Relaxed structures: Ti3Se

In Ti3Se, every Ti atom was replaced by Fe, Ge or Hf. Each began in the structure of Ti3Se, and the atoms and the lattice relaxed within its symmetry.

Ti3Se (Cmcm), relaxed in optPBE-vdW (VASP):
{"group": "Cmcm", "cell": {"a": 3.429, "b": 9.584, "c": 8.088}, "sites": [["Se", "4c", 0, 0.2308, 0.25], ["Ti", "4c", 0, 0.0542, 0.75], ["Ti", "8f", 0, 0.366, 0.5393]]}

Ti3Se (Cmcm), relaxed in r2SCAN+rVV10 (our DFT code):
{"group": "Cmcm", "cell": {"a": 3.399, "b": 9.504, "c": 7.997}, "sites": [["Se", "4c", 0, 0.2311, 0.25], ["Ti", "4c", 0, 0.0548, 0.75], ["Ti", "8f", 0, 0.3651, 0.5399]]}

Ti3Se (Cmcm), relaxed in HSEsol (our DFT code):
{"group": "Cmcm", "cell": {"a": 3.378, "b": 9.418, "c": 7.862}, "sites": [["Se", "4c", 0, 0.2314, 0.25], ["Ti", "4c", 0, 0.0551, 0.75], ["Ti", "8f", 0, 0.3641, 0.5401]]}

Fe3Se (Cmcm), spin-polarized, relaxed in optPBE-vdW (VASP) (doubtful: it relaxed to a cell whose proportions differ from the given one's by over 8%):
{"group": "Cmcm", "cell": {"a": 3.11, "b": 10.865, "c": 6.596}, "sites": [["Fe", "4c", 0, 0.0277, 0.75], ["Fe", "8f", 0, 0.393, 0.5562], ["Se", "4c", 0, 0.256, 0.25]]}

Fe3Se (Cmcm), spin-polarized, relaxed in r2SCAN+rVV10 (our DFT code):
{"group": "Cmcm", "cell": {"a": 3.139, "b": 10.208, "c": 6.923}, "sites": [["Fe", "4c", 0, 0.0228, 0.75], ["Fe", "8f", 0, 0.389, 0.5471], ["Se", "4c", 0, 0.2511, 0.25]]}

Fe3Se (Cmcm), spin-polarized, relaxed in HSEsol (our DFT code):
{"group": "Cmcm", "cell": {"a": 3.194, "b": 9.919, "c": 7.058}, "sites": [["Fe", "4c", 0, 0.0215, 0.75], ["Fe", "8f", 0, 0.3864, 0.5438], ["Se", "4c", 0, 0.2494, 0.25]]}

Ge3Se (Cmcm), unstable to distortion according to a learned potential, relaxed in optPBE-vdW (VASP):
{"group": "Cmcm", "cell": {"a": 3.461, "b": 10.174, "c": 9.966}, "sites": [["Ge", "4c", 0, 0.0801, 0.25], ["Ge", "8f", 0, 0.3595, 0.5221], ["Se", "4c", 0, 0.3779, 0.25]]}

Ge3Se (Cmcm), unstable to distortion according to a learned potential, relaxed in r2SCAN+rVV10 (our DFT code):
{"group": "Cmcm", "cell": {"a": 3.398, "b": 9.884, "c": 9.641}, "sites": [["Ge", "4c", 0, 0.084, 0.25], ["Ge", "8f", 0, 0.3602, 0.5244], ["Se", "4c", 0, 0.3753, 0.25]]}

Ge3Se (Cmcm), unstable to distortion according to a learned potential, relaxed in HSEsol (our DFT code):
{"group": "Cmcm", "cell": {"a": 3.328, "b": 9.835, "c": 9.62}, "sites": [["Ge", "4c", 0, 0.0799, 0.25], ["Ge", "8f", 0, 0.3605, 0.5244], ["Se", "4c", 0, 0.3741, 0.25]]}

Hf3Se (Cmcm), relaxed in optPBE-vdW (VASP):
{"group": "Cmcm", "cell": {"a": 3.564, "b": 10.327, "c": 8.873}, "sites": [["Hf", "4c", 0, 0.06, 0.75], ["Hf", "8f", 0, 0.3666, 0.5392], ["Se", "4c", 0, 0.2243, 0.25]]}

Hf3Se (Cmcm), relaxed in r2SCAN+rVV10 (our DFT code):
{"group": "Cmcm", "cell": {"a": 3.557, "b": 10.189, "c": 8.727}, "sites": [["Hf", "4c", 0, 0.0602, 0.75], ["Hf", "8f", 0, 0.3656, 0.5398], ["Se", "4c", 0, 0.2249, 0.25]]}

Hf3Se (Cmcm), relaxed in HSEsol (our DFT code):
{"group": "Cmcm", "cell": {"a": 3.581, "b": 10.14, "c": 8.604}, "sites": [["Hf", "4c", 0, 0.0595, 0.75], ["Hf", "8f", 0, 0.3645, 0.5403], ["Se", "4c", 0, 0.2262, 0.25]]}

Hf3Se (Cmcm), held on the lattice of Ti3Se, relaxed in r2SCAN (our DFT code):
{"group": "Cmcm", "cell": {"a": 3.41, "b": 9.531, "c": 8.016}, "sites": [["Hf", "4c", 0, 0.0546, 0.75], ["Hf", "8f", 0, 0.3649, 0.541], ["Se", "4c", 0, 0.2311, 0.25]]}

Hf3Se (Cmcm), held on the lattice of Ti3Se, relaxed in PBEsol (our DFT code):
{"group": "Cmcm", "cell": {"a": 3.378, "b": 9.428, "c": 7.942}, "sites": [["Hf", "4c", 0, 0.0537, 0.75], ["Hf", "8f", 0, 0.365, 0.5417], ["Se", "4c", 0, 0.2324, 0.25]]}

Hf3Se (Cmcm), held on the lattice of Ti3Se, relaxed in optPBE-vdW (VASP):
{"group": "Cmcm", "cell": {"a": 3.429, "b": 9.584, "c": 8.088}, "sites": [["Hf", "4c", 0, 0.0541, 0.75], ["Hf", "8f", 0, 0.3652, 0.5408], ["Se", "4c", 0, 0.2313, 0.25]]}

Hf3Se (Cmcm), held on the lattice of Ti3Se, relaxed in r2SCAN+rVV10 (our DFT code):
{"group": "Cmcm", "cell": {"a": 3.399, "b": 9.505, "c": 7.997}, "sites": [["Hf", "4c", 0, 0.0545, 0.75], ["Hf", "8f", 0, 0.365, 0.541], ["Se", "4c", 0, 0.2312, 0.25]]}

Hf3Se (Cmcm), held on the lattice of Ti3Se, relaxed in HSEsol (our DFT code):
{"group": "Cmcm", "cell": {"a": 3.378, "b": 9.418, "c": 7.863}, "sites": [["Hf", "4c", 0, 0.0543, 0.75], ["Hf", "8f", 0, 0.3646, 0.5416], ["Se", "4c", 0, 0.2321, 0.25]]}

Hf3Se (Cmcm), held on the lattice of Ti3Se, relaxed in HSE06 (our DFT code):
{"group": "Cmcm", "cell": {"a": 3.405, "b": 9.509, "c": 7.928}, "sites": [["Hf", "4c", 0, 0.0545, 0.75], ["Hf", "8f", 0, 0.3645, 0.5416], ["Se", "4c", 0, 0.232, 0.25]]}
